Relaxed structures: Fe5Co2Ni

A uniaxial stress strained Fe5Co2Ni along [100]. Positive strain is tensile. Indices refer to the conventional cell of the ordered crystal (Cmm2). The atoms and the rest of the lattice relaxed, so that the only stress is the imposed one.

Fe5Co2Ni (Cmm2), -2% uniaxial strain along [100], spin-polarized, relaxed in PBEsol (VASP):
{"group": "Cmm2", "cell": {"a": 2.754, "b": 3.961, "c": 15.885}, "sites": [["Co", "2a", 0, 0, 0.2503], ["Co", "2b", 0, 0.5, 0.3749], ["Fe", "2a", 0, 0, 0.0002], ["Fe", "2a", 0, 0, 0.499], ["Fe", "2b", 0, 0.5, 0.1263], ["Fe", "2b", 0, 0.5, 0.625], ["Fe", "2b", 0, 0.5, 0.8744], ["Ni", "2a", 0, 0, 0.7498]]}

Fe5Co2Ni (Cmm2), -1% uniaxial strain along [100], spin-polarized, relaxed in PBEsol (VASP):
{"group": "Cmm2", "cell": {"a": 2.782, "b": 3.944, "c": 15.817}, "sites": [["Co", "2a", 0, 0, 0.2504], ["Co", "2b", 0, 0.5, 0.3749], ["Fe", "2a", 0, 0, 0.0001], ["Fe", "2a", 0, 0, 0.4991], ["Fe", "2b", 0, 0.5, 0.1264], ["Fe", "2b", 0, 0.5, 0.6251], ["Fe", "2b", 0, 0.5, 0.8742], ["Ni", "2a", 0, 0, 0.7497]]}

Fe5Co2Ni (Cmm2), +1% uniaxial strain along [100], spin-polarized, relaxed in PBEsol (VASP):
{"group": "Cmm2", "cell": {"a": 2.838, "b": 3.91, "c": 15.68}, "sites": [["Co", "2a", 0, 0, 0.2507], ["Co", "2b", 0, 0.5, 0.3748], ["Fe", "2a", 0, 0, 0.4991], ["Fe", "2a", 0, 0, 0], ["Fe", "2b", 0, 0.5, 0.1266], ["Fe", "2b", 0, 0.5, 0.6253], ["Fe", "2b", 0, 0.5, 0.8738], ["Ni", "2a", 0, 0, 0.7496]]}

Fe5Co2Ni (Cmm2), +2% uniaxial strain along [100], spin-polarized, relaxed in PBEsol (VASP):
{"group": "Cmm2", "cell": {"a": 2.866, "b": 3.892, "c": 15.61}, "sites": [["Co", "2a", 0, 0, 0.251], ["Co", "2b", 0, 0.5, 0.3746], ["Fe", "2a", 0, 0, 0.4991], ["Fe", "2a", 0, 0, 0.9999], ["Fe", "2b", 0, 0.5, 0.1267], ["Fe", "2b", 0, 0.5, 0.6255], ["Fe", "2b", 0, 0.5, 0.8735], ["Ni", "2a", 0, 0, 0.7496]]}

Fe5Co2Ni (Cmm2), +2% uniaxial strain along [100], other dimensions held, spin-polarized, relaxed in PBEsol (VASP):
{"group": "Cmm2", "cell": {"a": 2.866, "b": 3.927, "c": 15.749}, "sites": [["Co", "2a", 0, 0, 0.2509], ["Co", "2b", 0, 0.5, 0.3748], ["Fe", "2a", 0, 0, 0], ["Fe", "2a", 0, 0, 0.499], ["Fe", "2b", 0, 0.5, 0.1268], ["Fe", "2b", 0, 0.5, 0.6253], ["Fe", "2b", 0, 0.5, 0.8737], ["Ni", "2a", 0, 0, 0.7495]]}
